Cubic Y3BiSe4 from first principles

Y3BiSe4 was built from BiSe (Fm-3m) by replacing 75% of the Bi by Y in an ordered pattern.

PBEsol: plane-wave DFT (GPAW), gave the structure
MACE-MPA-0: machine-learned potential, relaxed for itself

Computing times, on virtual CPUs of a shared server
Method | k-points | One run
PBEsol (GPAW) | 7×7×7 | 1.7 min on 2 CPUs
MACE-MPA-0 | n/a | under 1 s on 1 CPU
One run is the wall time to compute the 8-atom cell from scratch, at fixed geometry with those k-points, plus any analysis of its bands, orbitals and charges, which differs between methods.

A machine-learned potential finds that this structure, once disturbed, distorts and gains at least 103 meV per atom. The density of states is a broadened average over interpolated bands, and can be 20% or more from the value at the Fermi level itself.

data_Y3BiSe4
_symmetry_space_group_name_H-M 'Pm-3m'
_symmetry_Int_Tables_number 221
_cell_length_a 5.814
_cell_length_b 5.814
_cell_length_c 5.814
_cell_angle_alpha 90
_cell_angle_beta 90
_cell_angle_gamma 90
loop_
_atom_site_label
_atom_site_fract_x
_atom_site_fract_y
_atom_site_fract_z
Se1 0 0.5 0.5
Se2 0 0 0
Y1 0 0 0.5
Bi1 0.5 0.5 0.5

Property | PBEsol | MACE-MPA-0
Formation energy (eV/atom) | −1.359 | −1.309
Volume per atom (Å³) | 24.56 | 25.51
Bulk modulus (GPa) | n/a | 68
Density of states within 0.4 eV of E_F (states/eV per atom) | 0.51 | n/a

It has no band gap in PBEsol, and the states at the Fermi level are mainly Y d and Bi p.

At 0 K, MACE-MPA-0 finds it unstable, with imaginary vibration at the zone centre (down to 56i cm⁻¹).